Crystal record: InSnAs (F-43m)

InSnAs was derived from InSnBi (F-43m) by replacing Bi by As.

Method
Structure relaxed by r2SCAN in our DFT code. Also run on that structure: RPA@r2SCAN (VASP). Relaxed separately: PBEsol (GPAW) and the machine-learned potential PET-OMat-S.

Computing times, on virtual CPUs of a shared AMD EPYC server
Method | k-points | One run
r2SCAN (our DFT code) | 9×9×9 | 24 s on 1 CPU
r2SCAN (VASP) | 9×9×9 | not given
PBEsol (GPAW) | 9×9×9 | not given
MS2 (VASP) | 9×9×9 | not given
MS-B86bl (VASP) | 9×9×9 | not given
HSE06 (our DFT code) | 9×9×9 | 34 s on 6 CPUs
RPA@r2SCAN (VASP) | n/a | not given
PET-OMat-S | n/a | under 1 s on 1 CPU
One run is the wall time to compute the 3-atom cell from scratch, at fixed geometry with those k-points, plus any analysis of its bands, orbitals and charges, which differs between methods. The RPA's time for a cell covers about twenty starts of its program, on the primitive cell and several k-meshes, which count as one run.

A machine-learned potential finds that this structure, once disturbed, distorts and gains at least 246 meV per atom. The RPA's numerical error is about 5 meV per atom in a crystal with a clear gap and 15 in one without, or at times three times that, so it doesn't resolve smaller differences.

Structure
The crystal is cubic (F-43m). Its primitive cell in extended XYZ format, in Å:
3
Lattice="0 3.5048 3.5048 3.5048 0 3.5048 3.5048 3.5048 0" pbc="T T T"
In 0 0 0
Sn 5.257 5.257 5.257
As 3.505 3.505 3.505

Properties
Method | Formation energy (eV/atom) | Volume per atom (Å³) | Highest TO phonon at Γ (cm⁻¹)
r2SCAN | 0.255 | 28.70 | 82
PBEsol | 0.208 | 27.71 | 93
RPA@r2SCAN | 0.270 | n/a | n/a
PET-OMat-S | 0.202 | 30.23 | 94

It has no band gap in r2SCAN. It has none in HSE06 either.

Stability
At 0 K, r2SCAN finds a vibration that is very soft or unstable. In r2SCAN it is unstable against its elements.